LaFe2C2 (Fddd)

The starting structure is a calculated one from the Alexandria database (agm005828042).

VASP relaxed the cell in r2SCAN, with PBE PAW potentials (C, Fe, La), a 520 eV cutoff, Gaussian smearing of 0.1 eV. That geometry also served for the hybrid HSE06 (VASP). A copy was also relaxed with PBEsol (VASP) and the machine-learned potential PET-OMat-S.

Computing times, on virtual CPUs of a shared Intel Xeon server
Method | k-points | One run
r2SCAN (VASP) | 7×7×7 | not given
r2SCAN (GPAW) | 7×7×7 | 24 min on 8 CPUs
PBEsol (VASP) | 7×7×7 | not given
OFR2 (VASP) | 7×7×7 | not given
HSE06 (VASP) | 6×6×6 | not given
PET-OMat-S | n/a | under 1 s on 1 CPU
One run is the wall time to compute the 10-atom cell from scratch, at fixed geometry with those k-points, plus any analysis of its bands, orbitals and charges, which differs between methods. HSE06 (VASP) takes its exact exchange from every second k-point along each axis.

The properties listed below are for a state with no moment on Fe. The formation energy's elemental references include diamond-cubic C. HSE06 tends to make a metal's bands too wide and its moments too large, so a GGA is often nearer to measurement. The density of states is a broadened average over interpolated bands, and can be 20% or more from the value at the Fermi level itself.

Property | r2SCAN | HSE06 | PBEsol | PET-OMat-S
Formation energy (eV/atom) | −0.102 | n/a | −0.305 | −0.242
Volume per atom (Å³) | 11.89 | n/a | 11.63 | 12.00
Bulk modulus (GPa) | n/a | n/a | n/a | 194
Density of states at E_F (states/eV per atom) | 0.54 | 0.36 | 0.56 | n/a

It has no band gap in r2SCAN, and the states at the Fermi level are mainly Fe d. It has none in HSE06 either.

At 0 K, PET-OMat-S finds no imaginary vibration in a supercell of 80 atoms.

The crystal is orthorhombic (Fddd). Its primitive cell in POSCAR format:
LaFe2C2
1.0
0 4.2919 4.6997
2.947 0 4.6997
2.947 4.2919 0
C Fe La
4 4 2
Direct
0.074 0.426 0.074
0.176 0.824 0.176
0.426 0.074 0.426
0.824 0.176 0.824
0.1186 0.1186 0.3814
0.1314 0.1314 0.8686
0.3814 0.3814 0.1186
0.8686 0.8686 0.1314
0.75 0.75 0.75
0.5 0.5 0.5